Relaxed structures: WPtAl

In WPtAl, one Al atom in 8 (next to 6 Pt and 6 W) was replaced by Ge or Cd. All runs used one cell of 24 atoms, in which the atoms and the lattice relaxed.

WPtAl (I-4m2), relaxed in HSE06:
{"group": "I-4m2", "cell": {"a": 4.087, "c": 21.802}, "sites": [["Al", "4f", 0, 0.5, 0.0007], ["Al", "4f", 0, 0.5, 0.1683], ["Pt", "4e", 0, 0, 0.2618], ["Pt", "4e", 0, 0, 0.4246], ["W", "4e", 0, 0, 0.0857], ["W", "4f", 0, 0.5, 0.6585]]}

Ge substituting for Al (next to 6 Pt and 6 W) in WPtAl (I-4m2), 1 in 8, relaxed in r2SCAN:
24
Lattice="-4.1471 -3.9695 0 -4.1492 3.9717 0 2.0746 -1.9858 -11.1818" pbc="T T T"
Al -4.148 -1.984 -11.172
Al -2.074 0.001 -11.09
Pt -4.15 -3.961 -9.505
Pt -4.146 -0.007 -9.505
W -2.058 -2.019 -9.251
W -6.237 -1.95 -9.251
W -2.073 -3.97 -7.562
W -2.074 0.001 -7.637
Al -4.148 -1.984 -7.502
Al 0.001 -1.985 -7.447
Pt -4.159 -3.927 -5.919
Pt -4.136 -0.041 -5.919
Pt -6.196 -1.993 -5.278
Pt -2.1 -1.975 -5.278
Ge -4.149 1.986 -3.855
Al -4.148 -1.984 -3.675
W -6.222 0.002 -3.565
W -2.074 0.001 -3.54
W 0.006 -0.227 -1.954
W -4.155 0.228 -1.954
Pt -5.993 -1.982 -1.649
Pt -2.303 -1.987 -1.649
Al -4.148 -1.984 -0.016
Al -2.074 0.001 -0.005

Ge substituting for Al (next to 6 Pt and 6 W) in WPtAl (I-4m2), 1 in 8, relaxed in PBEsol:
24
Lattice="-4.1151 -3.9339 0 -4.117 3.9358 0 2.0585 -1.9679 -11.2225" pbc="T T T"
Al -4.116 -1.966 -11.218
Al -2.058 0 -11.129
Pt -4.119 -3.925 -9.52
Pt -4.113 -0.008 -9.52
W -2.043 -2.003 -9.278
W -6.188 -1.93 -9.278
W -2.058 0 -7.651
W -2.057 -3.934 -7.579
Al -4.116 -1.966 -7.509
Al 0 -1.967 -7.455
Pt -4.127 -3.894 -5.897
Pt -4.104 -0.039 -5.897
Pt -6.151 -1.973 -5.339
Pt -2.08 -1.96 -5.339
Ge -4.117 1.968 -3.886
Al -4.116 -1.966 -3.709
W -6.174 0.001 -3.587
W -2.058 0 -3.57
W 0.004 -0.237 -1.966
W -4.12 0.238 -1.966
Pt -5.94 -1.964 -1.678
Pt -2.291 -1.969 -1.678
Al -4.116 -1.966 -0.016
Al -2.058 0 -0.005

Ge substituting for Al (next to 6 Pt and 6 W) in WPtAl (I-4m2), 1 in 8, relaxed in HSE06:
24
Lattice="-4.1467 -3.971 0 -4.1489 3.9734 0 2.0745 -1.9867 -11.1171" pbc="T T T"
Al -4.147 -1.985 -11.107
Al -2.074 0.001 -11.023
Pt -4.151 -3.963 -9.45
Pt -4.144 -0.006 -9.45
W -2.061 -2.024 -9.201
W -6.234 -1.946 -9.201
W -2.074 0.001 -7.61
W -2.073 -3.972 -7.527
Al -4.147 -1.985 -7.449
Al 0.001 -1.986 -7.406
Pt -4.159 -3.935 -5.882
Pt -4.135 -0.035 -5.882
Pt -6.195 -1.995 -5.242
Pt -2.1 -1.974 -5.242
Ge -4.148 1.987 -3.827
Al -4.147 -1.985 -3.659
W -6.222 0.002 -3.541
W -2.074 0.001 -3.514
W 0.007 -0.218 -1.942
W -4.155 0.219 -1.942
Pt -6.002 -1.983 -1.638
Pt -2.293 -1.987 -1.638
Al -4.147 -1.985 -0.026
Al -2.074 0.001 -0.003

Cd substituting for Al (next to 6 Pt and 6 W) in WPtAl (I-4m2), 1 in 8, relaxed in r2SCAN:
24
Lattice="-4.1379 -4.0769 0 -4.1375 4.0765 0 2.0688 -2.0383 -10.9534" pbc="T T T"
Al -2.069 -4.077 -10.921
Al -4.138 -2.039 -10.914
Al 0 -2.038 -10.919
Pt -4.136 0 -9.283
Pt -0.002 0 -9.283
W -2.067 -2.031 -9.074
W -2.071 2.031 -9.074
W -2.069 -4.077 -7.477
W -2.069 0 -7.464
Al -4.138 -2.039 -7.284
Al 0 -2.038 -7.28
Pt -4.14 0.016 -5.759
Pt 0.002 -0.016 -5.759
Pt -6.083 -2.038 -5.315
Pt -2.192 -2.039 -5.315
Al -4.138 -2.039 -3.713
Cd -4.138 2.038 -3.702
W -6.207 0 -3.452
W -2.069 0 -3.449
W -4.136 -4.033 -1.833
W -4.139 -0.044 -1.833
Pt -2.064 -2.04 -1.637
Pt -2.074 2.04 -1.637
Al -4.138 2.038 -0.016

Cd substituting for Al (next to 6 Pt and 6 W) in WPtAl (I-4m2), 1 in 8, relaxed in PBEsol:
24
Lattice="-4.0841 -4.0455 0 -4.0843 4.0457 0 2.0421 -2.0228 -11.0347" pbc="T T T"
Al -2.042 -4.046 -11.007
Al -4.084 -2.023 -10.999
Al 0 -2.023 -11.005
Pt -4.081 -0.002 -9.341
Pt -0.003 0.002 -9.341
W -2.038 -2.017 -9.137
W -2.047 2.017 -9.137
W -2.042 -4.046 -7.528
W -2.042 0 -7.517
Al -4.084 -2.023 -7.322
Al 0 -2.023 -7.308
Pt -4.086 0.011 -5.752
Pt 0.002 -0.011 -5.752
Pt -6.028 -2.022 -5.394
Pt -2.14 -2.023 -5.394
Al -4.084 -2.023 -3.757
Cd -4.084 2.023 -3.713
W -6.126 0 -3.495
W -2.042 0 -3.492
W -4.082 -4 -1.855
W -4.086 -0.045 -1.855
Pt -2.039 -2.024 -1.666
Pt -2.045 2.024 -1.666
Al -4.084 2.023 -0.018

Cd substituting for Al (next to 6 Pt and 6 W) in WPtAl (I-4m2), 1 in 8, relaxed in HSE06:
24
Lattice="-4.1376 -4.0795 0 -4.1374 4.0793 0 2.0687 -2.0397 -10.8983" pbc="T T T"
Al -2.069 -4.079 -10.869
Al -4.138 -2.04 -10.857
Al 0 -2.04 -10.861
Pt -4.136 0 -9.232
Pt -0.002 0 -9.232
W -2.067 -2.035 -9.032
W -2.07 2.035 -9.032
W -2.069 -4.079 -7.452
W -2.069 0 -7.443
Al -4.138 -2.04 -7.249
Al 0 -2.04 -7.243
Pt -4.138 0.013 -5.73
Pt 0 -0.013 -5.73
Pt -6.08 -2.037 -5.287
Pt -2.195 -2.042 -5.287
Al -4.138 -2.04 -3.692
Cd -4.137 2.04 -3.684
W -6.206 0 -3.421
W -2.069 0 -3.42
W -4.136 -4.036 -1.821
W -4.139 -0.044 -1.821
Pt -2.062 -2.04 -1.632
Pt -2.075 2.04 -1.632
Al -4.137 2.04 -0.018
